Relaxed structures: SnSi2

Hydrostatic pressure was applied to SnSi2. The atoms and the lattice relaxed at each pressure.

SnSi2 (I-4m2), relaxed in r2SCAN (VASP):
{"group": "I-4m2", "cell": {"a": 4.105, "c": 17.527}, "sites": [["Si", "2b", 0, 0, 0.5], ["Si", "2c", 0, 0.5, 0.25], ["Si", "4f", 0, 0.5, 0.573], ["Sn", "4e", 0, 0, 0.162]]}

SnSi2 (I-4m2), relaxed in LDA (SIESTA):
{"group": "I-4m2", "cell": {"a": 4.09, "c": 17.403}, "sites": [["Si", "2b", 0, 0, 0.5], ["Si", "2c", 0, 0.5, 0.25], ["Si", "4f", 0, 0.5, 0.573], ["Sn", "4e", 0, 0, 0.1619]]}

SnSi2 (I-4m2), at 2 GPa, relaxed in r2SCAN (VASP):
{"group": "I-4m2", "cell": {"a": 4.07, "c": 17.378}, "sites": [["Si", "2a", 0, 0, 0], ["Si", "2d", 0, 0.5, 0.75], ["Si", "4f", 0, 0.5, 0.0728], ["Sn", "4e", 0, 0, 0.3381]]}

SnSi2 (I-4m2), at 2 GPa, relaxed in PBEsol (VASP):
{"group": "I-4m2", "cell": {"a": 4.061, "c": 17.303}, "sites": [["Si", "2b", 0, 0, 0.5], ["Si", "2c", 0, 0.5, 0.25], ["Si", "4f", 0, 0.5, 0.5727], ["Sn", "4e", 0, 0, 0.1618]]}

SnSi2 (I-4m2), at 2 GPa, relaxed in LDA (SIESTA):
{"group": "I-4m2", "cell": {"a": 4.055, "c": 17.248}, "sites": [["Si", "2a", 0, 0, 0], ["Si", "2d", 0, 0.5, 0.75], ["Si", "4f", 0, 0.5, 0.0728], ["Sn", "4e", 0, 0, 0.3382]]}

SnSi2 (I-4m2), at 4 GPa, relaxed in r2SCAN (VASP):
{"group": "I-4m2", "cell": {"a": 4.039, "c": 17.243}, "sites": [["Si", "2b", 0, 0, 0.5], ["Si", "2c", 0, 0.5, 0.25], ["Si", "4f", 0, 0.5, 0.5727], ["Sn", "4e", 0, 0, 0.1619]]}

SnSi2 (I-4m2), at 4 GPa, relaxed in PBEsol (VASP):
{"group": "I-4m2", "cell": {"a": 4.03, "c": 17.163}, "sites": [["Si", "2b", 0, 0, 0.5], ["Si", "2c", 0, 0.5, 0.25], ["Si", "4f", 0, 0.5, 0.5725], ["Sn", "4e", 0, 0, 0.1617]]}

SnSi2 (I-4m2), at 4 GPa, relaxed in LDA (SIESTA):
{"group": "I-4m2", "cell": {"a": 4.024, "c": 17.109}, "sites": [["Si", "2b", 0, 0, 0.5], ["Si", "2c", 0, 0.5, 0.25], ["Si", "4f", 0, 0.5, 0.5726], ["Sn", "4e", 0, 0, 0.1617]]}

SnSi2 (I-4m2), at 6 GPa, relaxed in r2SCAN (VASP):
{"group": "I-4m2", "cell": {"a": 4.01, "c": 17.121}, "sites": [["Si", "2b", 0, 0, 0.5], ["Si", "2c", 0, 0.5, 0.25], ["Si", "4f", 0, 0.5, 0.5725], ["Sn", "4e", 0, 0, 0.1618]]}

SnSi2 (I-4m2), at 6 GPa, relaxed in PBEsol (VASP):
{"group": "I-4m2", "cell": {"a": 4.001, "c": 17.034}, "sites": [["Si", "2a", 0, 0, 0], ["Si", "2d", 0, 0.5, 0.75], ["Si", "4f", 0, 0.5, 0.0723], ["Sn", "4e", 0, 0, 0.3383]]}

SnSi2 (I-4m2), at 6 GPa, relaxed in LDA (SIESTA):
{"group": "I-4m2", "cell": {"a": 3.996, "c": 16.983}, "sites": [["Si", "2b", 0, 0, 0.5], ["Si", "2c", 0, 0.5, 0.25], ["Si", "4f", 0, 0.5, 0.5724], ["Sn", "4e", 0, 0, 0.1617]]}
